Relaxed structures: In3PSb2

Hydrostatic pressure was applied to In3PSb2. The atoms and the lattice relaxed at each pressure.

In3PSb2 (I4/mmm), unstable to distortion according to a learned potential, relaxed in LDA (CP2K):
{"group": "I4/mmm", "cell": {"a": 4.119, "c": 17.497}, "sites": [["In", "2b", 0, 0, 0.5], ["In", "4e", 0, 0, 0.1523], ["P", "2a", 0, 0, 0], ["Sb", "4e", 0, 0, 0.3308]]}

In3PSb2 (I4/mmm), at 1 GPa, relaxed in r2SCAN (VASP):
{"group": "I4/mmm", "cell": {"a": 4.163, "c": 17.651}, "sites": [["In", "2b", 0, 0, 0.5], ["In", "4e", 0, 0, 0.152], ["P", "2a", 0, 0, 0], ["Sb", "4e", 0, 0, 0.3314]]}

In3PSb2 (I4/mmm), at 1 GPa, relaxed in PBE (VASP):
{"group": "I4/mmm", "cell": {"a": 4.188, "c": 17.857}, "sites": [["In", "2b", 0, 0, 0.5], ["In", "4e", 0, 0, 0.1505], ["P", "2a", 0, 0, 0], ["Sb", "4e", 0, 0, 0.3296]]}

In3PSb2 (I4/mmm), at 1 GPa, relaxed in LDA (CP2K):
{"group": "I4/mmm", "cell": {"a": 4.099, "c": 17.41}, "sites": [["In", "2b", 0, 0, 0.5], ["In", "4e", 0, 0, 0.1524], ["P", "2a", 0, 0, 0], ["Sb", "4e", 0, 0, 0.3305]]}

In3PSb2 (I4/mmm), at 2 GPa, relaxed in r2SCAN (VASP):
{"group": "I4/mmm", "cell": {"a": 4.143, "c": 17.561}, "sites": [["In", "2b", 0, 0, 0.5], ["In", "4e", 0, 0, 0.1523], ["P", "2a", 0, 0, 0], ["Sb", "4e", 0, 0, 0.3311]]}

In3PSb2 (I4/mmm), at 2 GPa, relaxed in PBE (VASP):
{"group": "I4/mmm", "cell": {"a": 4.164, "c": 17.752}, "sites": [["In", "2b", 0, 0, 0.5], ["In", "4e", 0, 0, 0.1507], ["P", "2a", 0, 0, 0], ["Sb", "4e", 0, 0, 0.3293]]}

In3PSb2 (I4/mmm), at 2 GPa, relaxed in LDA (CP2K):
{"group": "I4/mmm", "cell": {"a": 4.081, "c": 17.331}, "sites": [["In", "2b", 0, 0, 0.5], ["In", "4e", 0, 0, 0.1526], ["P", "2a", 0, 0, 0], ["Sb", "4e", 0, 0, 0.3303]]}

In3PSb2 (I4/mmm), at 3 GPa, relaxed in r2SCAN (VASP):
{"group": "I4/mmm", "cell": {"a": 4.124, "c": 17.477}, "sites": [["In", "2b", 0, 0, 0.5], ["In", "4e", 0, 0, 0.1525], ["P", "2a", 0, 0, 0], ["Sb", "4e", 0, 0, 0.3309]]}

In3PSb2 (I4/mmm), at 3 GPa, relaxed in PBE (VASP):
{"group": "I4/mmm", "cell": {"a": 4.143, "c": 17.659}, "sites": [["In", "2b", 0, 0, 0.5], ["In", "4e", 0, 0, 0.1509], ["P", "2a", 0, 0, 0], ["Sb", "4e", 0, 0, 0.329]]}

In3PSb2 (I4/mmm), at 3 GPa, relaxed in LDA (CP2K):
{"group": "I4/mmm", "cell": {"a": 4.063, "c": 17.256}, "sites": [["In", "2b", 0, 0, 0.5], ["In", "4e", 0, 0, 0.1527], ["P", "2a", 0, 0, 0], ["Sb", "4e", 0, 0, 0.3301]]}
